Relaxed structures: Pb5SnS5Se

One point defect at a time was put into Pb5SnS5Se: S vacancy (site 3 of 5); Se-on-S antisite (site 5 of 5); Pb vacancy (site 5 of 5). The perfect cell has 24 atoms. Its lattice was held, and the atoms relaxed.

Pb5SnS5Se (Pm), relaxed in r2SCAN (our DFT code):
{"group": "Pm", "cell": {"a": 7.358, "b": 4.23, "c": 10.391, "beta": 90.34}, "sites": [["Pb", "1a", 0.0017, 0, 0.997], ["Pb", "1a", 0.3445, 0, 0.332], ["Pb", "1a", 0.6627, 0, 0.6659], ["Pb", "1b", 0.1759, 0.5, 0.6656], ["Pb", "1b", 0.5084, 0.5, 0.9974], ["S", "1a", 0.3343, 0, 0.8391], ["S", "1a", 0.6741, 0, 0.1676], ["S", "1b", 0.149, 0.5, 0.1752], ["S", "1b", 0.4873, 0.5, 0.5059], ["S", "1b", 0.8208, 0.5, 0.8392], ["Se", "1a", 0.9967, 0, 0.4965], ["Sn", "1b", 0.8445, 0.5, 0.3183]]}

Pb5SnS5Se (Pm), relaxed in r2SCAN+rVV10 (our DFT code):
{"group": "Pm", "cell": {"a": 7.3, "b": 4.208, "c": 10.325, "beta": 90.25}, "sites": [["Pb", "1a", 0.1747, 0, 0.6665], ["Pb", "1a", 0.5062, 0, 0.9987], ["Pb", "1b", 0.001, 0.5, 0.9974], ["Pb", "1b", 0.3433, 0.5, 0.3317], ["Pb", "1b", 0.6621, 0.5, 0.6664], ["S", "1a", 0.1512, 0, 0.1744], ["S", "1a", 0.4905, 0, 0.5046], ["S", "1a", 0.8229, 0, 0.8384], ["S", "1b", 0.3351, 0.5, 0.8386], ["S", "1b", 0.6746, 0.5, 0.1673], ["Se", "1b", 0.9972, 0.5, 0.496], ["Sn", "1a", 0.8413, 0, 0.32]]}

Pb5SnS5Se (Pm), relaxed in LDA (CP2K):
{"group": "Pm", "cell": {"a": 7.14, "b": 4.117, "c": 10.087, "beta": 90.05}, "sites": [["Pb", "1a", 0.002, 0, 0.9973], ["Pb", "1a", 0.3411, 0, 0.3296], ["Pb", "1a", 0.6632, 0, 0.667], ["Pb", "1b", 0.1756, 0.5, 0.6667], ["Pb", "1b", 0.5042, 0.5, 0.999], ["S", "1a", 0.3324, 0, 0.84], ["S", "1a", 0.6703, 0, 0.1688], ["S", "1b", 0.1562, 0.5, 0.172], ["S", "1b", 0.4972, 0.5, 0.5017], ["S", "1b", 0.8273, 0.5, 0.8369], ["Se", "1a", 0.9954, 0, 0.4982], ["Sn", "1b", 0.8352, 0.5, 0.3228]]}

A neutral S vacancy (site 3 of 5) in Pb5SnS5Se (Pm), 24-atom cell, relaxed in r2SCAN (our DFT code):
23
Lattice="0 -8.4594 0 -7.3583 -4.2297 0.022 0.0312 -4.2297 -10.3906" pbc="T T T"
S -5.988 -14.782 -8.709
S -5.988 -10.596 -8.709
S -2.476 -12.689 -8.607
S -2.503 -8.459 -8.642
Pb -1.295 -10.545 -6.98
Pb -4.817 -8.459 -6.966
Pb -1.295 -6.374 -6.98
Pb -4.828 -12.689 -6.949
S -3.524 -10.562 -5.268
S -3.524 -6.357 -5.268
Se -7.338 -12.689 -4.975
Se 0.012 -4.23 -5.026
Pb -2.502 -8.459 -3.5
Pb -2.536 -4.23 -3.492
Sn -6.249 -10.502 -3.234
Sn -6.249 -6.416 -3.234
S -1.078 -6.351 -1.812
S -1.078 -2.108 -1.812
S -4.987 -4.23 -1.588
Pb -7.125 -8.459 -0.116
Pb -3.829 -10.547 -0.012
Pb -0.02 -8.459 -0.02
Pb -3.829 -6.372 -0.012

A neutral S vacancy (site 3 of 5) in Pb5SnS5Se (Pm), 24-atom cell, relaxed in PBEsol (our DFT code):
23
Lattice="0 -8.3576 0 -7.2442 -4.1788 0.0041 0.0059 -4.1788 -10.2366" pbc="T T T"
Pb -0.001 -12.536 -10.234
S -5.987 -14.604 -8.566
S -2.425 -12.536 -8.564
S -5.987 -10.469 -8.566
S -2.383 -8.358 -8.645
Pb -1.26 -10.43 -6.851
Pb -4.764 -8.358 -6.859
Pb -1.26 -6.285 -6.851
Pb -4.805 -12.536 -6.811
S -3.601 -10.434 -5.128
Se -7.196 -8.358 -5.059
S -3.601 -6.281 -5.128
Se -7.222 -12.536 -4.948
Pb -2.46 -4.179 -3.397
Sn -6.039 -10.423 -3.261
Pb -2.564 -8.358 -3.307
Sn -6.039 -6.292 -3.261
S -1.134 -6.282 -1.767
S -1.134 -2.075 -1.767
S -4.879 -4.179 -1.714
Pb -7.146 -8.358 -0.051
Pb -3.678 -10.395 -0.049
Pb -3.678 -6.321 -0.049

A neutral S vacancy (site 3 of 5) in Pb5SnS5Se (Pm), 24-atom cell, relaxed in r2SCAN+rVV10 (our DFT code):
23
Lattice="0 -8.4159 0 -7.2996 -4.208 0.0161 0.0227 -4.208 -10.3252" pbc="T T T"
S -5.971 -14.708 -8.656
S -5.971 -10.539 -8.656
S -2.457 -12.624 -8.584
S -2.458 -8.416 -8.637
Pb -4.81 -12.624 -6.884
Pb -1.268 -10.491 -6.923
Pb -4.787 -8.416 -6.921
Pb -1.268 -6.341 -6.923
S -3.538 -10.508 -5.224
S -3.538 -6.324 -5.224
Se -7.275 -8.416 -5.018
Se 0.01 -8.416 -4.978
Pb -2.517 -8.416 -3.439
Pb -2.515 -4.208 -3.45
Sn -6.162 -10.447 -3.219
Sn -6.162 -6.385 -3.219
S -1.093 -6.316 -1.8
S -1.093 -2.1 -1.8
S -4.942 -4.208 -1.632
Pb -7.097 -8.416 -0.111
Pb -3.764 -10.488 -0.019
Pb -0.023 -8.416 0.001
Pb -3.764 -6.344 -0.019

A neutral S vacancy (site 3 of 5) in Pb5SnS5Se (Pm), 24-atom cell, relaxed in LDA (CP2K):
23
Lattice="0 -8.2332 0 -7.1404 -4.1166 0.0032 0.0045 -4.1166 -10.0871" pbc="T T T"
Pb -0.002 -4.117 -10.075
S -2.355 -8.233 -8.53
S -5.906 -14.387 -8.442
S -2.383 -12.35 -8.446
S -5.906 -10.312 -8.442
Pb -4.701 -8.233 -6.753
Pb -4.739 -12.35 -6.707
Pb -1.247 -10.272 -6.749
Pb -1.247 -6.194 -6.749
S -3.549 -10.282 -5.063
S -3.549 -6.185 -5.063
Se -7.101 -8.233 -5.008
Se -7.117 -12.35 -4.893
Pb -2.414 -4.117 -3.336
Sn -5.934 -10.259 -3.217
Pb -2.525 -8.233 -3.238
Sn -5.934 -6.207 -3.217
S -1.127 -6.191 -1.739
S -4.797 -4.117 -1.691
S -1.127 -2.042 -1.739
Pb -3.627 -10.226 -0.05
Pb -3.627 -6.24 -0.05
Pb -7.062 -8.233 -0.025

A neutral Se-on-S antisite (site 5 of 5) in Pb5SnS5Se (Pm), 24-atom cell, relaxed in r2SCAN (our DFT code):
24
Lattice="0 -8.4594 0 -7.3583 -4.2297 0.022 0.0312 -4.2297 -10.3906" pbc="T T T"
Pb -3.708 -14.804 -10.357
Pb -3.709 -10.574 -10.327
Pb 0.031 -8.425 -10.327
Pb 0.031 -4.264 -10.327
S -6.024 -14.804 -8.71
S -2.432 -12.687 -8.722
S -2.432 -8.461 -8.722
S -6.022 -10.574 -8.646
Pb -4.859 -12.702 -6.904
Pb -1.264 -10.574 -6.929
Pb -4.859 -8.446 -6.904
Pb -1.27 -6.345 -6.89
S -3.598 -10.574 -5.285
S -3.576 -6.345 -5.23
Se -7.317 -12.694 -5.146
Se -7.317 -8.454 -5.146
Pb -2.542 -8.483 -3.463
Pb -2.542 -4.206 -3.463
Sn -6.116 -10.574 -3.333
Sn -6.205 -6.345 -3.283
Se -1.135 -6.345 -1.795
S -1.094 -2.115 -1.813
S -4.952 -8.468 -1.741
S -4.952 -4.221 -1.741

A neutral Se-on-S antisite (site 5 of 5) in Pb5SnS5Se (Pm), 24-atom cell, relaxed in PBEsol (our DFT code):
24
Lattice="0 -8.3576 0 -7.2442 -4.1788 0.0041 0.0059 -4.1788 -10.2366" pbc="T T T"
Pb -7.224 -12.498 -10.198
Pb -3.659 -10.447 -10.222
Pb -7.224 -8.396 -10.198
S -6.009 -14.626 -8.552
S -2.41 -12.541 -8.579
S -2.41 -8.353 -8.579
S -6.015 -10.447 -8.484
Pb -1.237 -10.447 -6.866
Pb -4.792 -12.555 -6.84
Pb -4.792 -8.339 -6.84
Pb -1.256 -6.268 -6.824
S -3.633 -10.447 -5.157
Se -7.207 -12.541 -5.069
Se -7.207 -8.353 -5.069
S -3.633 -6.268 -5.09
Sn -5.971 -10.447 -3.369
Pb -2.483 -8.392 -3.413
Pb -2.483 -4.145 -3.413
Sn -6.026 -6.268 -3.316
S -4.866 -8.357 -1.718
Se -1.159 -6.268 -1.739
S -4.866 -4.18 -1.718
S -1.146 -2.089 -1.742
Pb -3.634 -10.447 -0.021

A neutral Se-on-S antisite (site 5 of 5) in Pb5SnS5Se (Pm), 24-atom cell, relaxed in r2SCAN+rVV10 (our DFT code):
24
Lattice="0 -8.4159 0 -7.2996 -4.208 0.0161 0.0227 -4.208 -10.3252" pbc="T T T"
Pb -3.667 -14.728 -10.314
Pb -7.27 -12.588 -10.253
Pb -3.681 -10.52 -10.28
Pb -7.27 -8.451 -10.253
S -2.421 -12.624 -8.66
S -2.421 -8.415 -8.66
S -5.999 -14.728 -8.649
S -6.001 -10.52 -8.58
Pb -4.822 -12.64 -6.872
Pb -1.248 -10.52 -6.901
Pb -4.822 -8.4 -6.872
Pb -1.26 -6.312 -6.861
S -3.598 -10.52 -5.24
S -3.582 -6.312 -5.179
Se -7.263 -12.629 -5.11
Se -7.263 -8.411 -5.11
Pb -2.516 -8.442 -3.442
Pb -2.516 -4.182 -3.442
Sn -6.052 -10.52 -3.343
Sn -6.134 -6.312 -3.287
Se -1.139 -6.312 -1.775
S -1.106 -2.104 -1.791
S -4.913 -8.421 -1.727
S -4.913 -4.203 -1.727

A neutral Se-on-S antisite (site 5 of 5) in Pb5SnS5Se (Pm), 24-atom cell, relaxed in LDA (CP2K):
24
Lattice="0 -8.2332 0 -7.1404 -4.1166 0.0032 0.0045 -4.1166 -10.0871" pbc="T T T"
Pb -3.615 -10.291 -10.054
Pb -7.131 -12.315 -10.031
Pb -7.131 -8.268 -10.031
S -2.373 -12.355 -8.467
S -2.373 -8.228 -8.467
S -5.91 -14.408 -8.442
S -5.917 -10.291 -8.379
Pb -1.234 -10.291 -6.751
Pb -4.73 -12.366 -6.731
Pb -4.73 -8.217 -6.731
Pb -1.251 -6.175 -6.713
S -3.562 -10.291 -5.102
Se -7.106 -12.355 -5.02
Se -7.106 -8.228 -5.02
S -3.561 -6.175 -5.041
Pb -2.449 -8.265 -3.352
Pb -2.449 -4.085 -3.352
Sn -5.897 -10.291 -3.304
Sn -5.955 -6.175 -3.254
S -4.787 -8.233 -1.697
Se -1.139 -6.175 -1.72
S -4.787 -4.117 -1.697
S -1.121 -2.058 -1.727
Pb -3.592 -10.291 -0.001

A neutral Pb vacancy (site 5 of 5) in Pb5SnS5Se (Pm), 24-atom cell, relaxed in r2SCAN (our DFT code):
23
Lattice="0 -8.4594 0 -7.3583 -4.2297 0.022 0.0312 -4.2297 -10.3906" pbc="T T T"
Pb -7.274 -8.459 -10.319
Pb 0.016 -8.459 -10.318
Pb -3.765 -10.52 -10.249
Pb -3.765 -6.399 -10.249
S -6.005 -14.714 -8.766
S -6.005 -10.665 -8.766
S -2.449 -12.689 -8.657
S -2.416 -8.459 -8.676
Pb -4.891 -12.689 -6.922
Pb -1.384 -10.579 -6.875
Pb -1.384 -6.34 -6.875
S -3.55 -10.653 -5.183
S -3.55 -6.266 -5.183
Se -7.281 -12.689 -5.095
Se -7.2 -8.459 -5.049
Pb -2.577 -8.459 -3.528
Pb -2.464 -4.23 -3.511
Sn -6.238 -10.541 -3.316
Sn -6.238 -6.377 -3.316
S -5.023 -8.459 -1.896
S -0.962 -6.442 -1.879
S -0.962 -2.018 -1.879
S -5.006 -4.23 -1.749

A neutral Pb vacancy (site 5 of 5) in Pb5SnS5Se (Pm), 24-atom cell, relaxed in PBEsol (our DFT code):
23
Lattice="0 -8.3576 0 -7.2442 -4.1788 0.0041 0.0059 -4.1788 -10.2366" pbc="T T T"
Pb -7.202 -8.358 -10.183
Pb -0.025 -8.358 -10.193
Pb -3.715 -10.399 -10.148
Pb -3.715 -6.316 -10.148
S -5.994 -14.541 -8.605
S -2.427 -12.536 -8.552
S -5.994 -10.532 -8.605
S -2.397 -8.358 -8.558
Pb -4.816 -12.536 -6.843
Pb -1.332 -10.447 -6.796
Pb -1.332 -6.269 -6.796
Se -7.181 -12.536 -5.058
S -3.581 -10.525 -5.08
Se -7.122 -8.358 -5.056
S -3.581 -6.19 -5.08
Pb -2.513 -8.358 -3.459
Pb -2.413 -4.179 -3.442
Sn -6.07 -10.414 -3.327
Sn -6.07 -6.301 -3.327
S -4.884 -8.358 -1.8
S -1.011 -6.369 -1.823
S -1.011 -1.988 -1.823
S -4.914 -4.179 -1.724

A neutral Pb vacancy (site 5 of 5) in Pb5SnS5Se (Pm), 24-atom cell, relaxed in r2SCAN+rVV10 (our DFT code):
23
Lattice="0 -8.4159 0 -7.2996 -4.208 0.0161 0.0227 -4.208 -10.3252" pbc="T T T"
Pb -7.23 -8.416 -10.251
Pb -0.003 -8.416 -10.252
Pb -3.734 -10.467 -10.204
Pb -3.734 -6.365 -10.204
S -5.98 -14.652 -8.694
S -5.98 -10.596 -8.694
S -2.434 -12.624 -8.618
S -2.42 -8.416 -8.611
Pb -4.854 -12.624 -6.885
Pb -1.364 -10.52 -6.831
Pb -1.364 -6.312 -6.831
Se -7.227 -12.624 -5.078
S -3.569 -10.587 -5.142
Se -7.14 -8.416 -5.062
S -3.569 -6.245 -5.142
Pb -2.547 -8.416 -3.494
Pb -2.44 -4.208 -3.484
Sn -6.154 -10.483 -3.322
Sn -6.154 -6.349 -3.322
S -4.966 -8.416 -1.851
S -0.966 -6.401 -1.867
S -0.966 -2.015 -1.867
S -4.961 -4.208 -1.753

A neutral Pb vacancy (site 5 of 5) in Pb5SnS5Se (Pm), 24-atom cell, relaxed in LDA (CP2K):
23
Lattice="0 -8.2332 0 -7.1404 -4.1166 0.0032 0.0045 -4.1166 -10.0871" pbc="T T T"
Pb -3.658 -10.248 -10.004
Pb -7.114 -8.233 -10.037
Pb -0.021 -8.233 -10.026
Pb -3.658 -6.218 -10.004
S -5.903 -14.325 -8.479
S -5.903 -10.374 -8.479
S -2.393 -12.35 -8.438
S -2.35 -8.233 -8.443
Pb -4.75 -12.35 -6.743
Pb -1.313 -10.295 -6.694
Pb -1.313 -6.171 -6.694
Se -7.086 -12.35 -5.01
S -3.512 -10.368 -5.026
Se -7.033 -8.233 -5.012
S -3.512 -6.099 -5.026
Pb -2.47 -8.233 -3.391
Pb -2.379 -4.117 -3.417
Sn -5.999 -10.265 -3.263
Sn -5.999 -6.201 -3.263
S -4.785 -8.233 -1.755
S -1.025 -6.273 -1.778
S -1.025 -1.96 -1.778
S -4.833 -4.117 -1.686
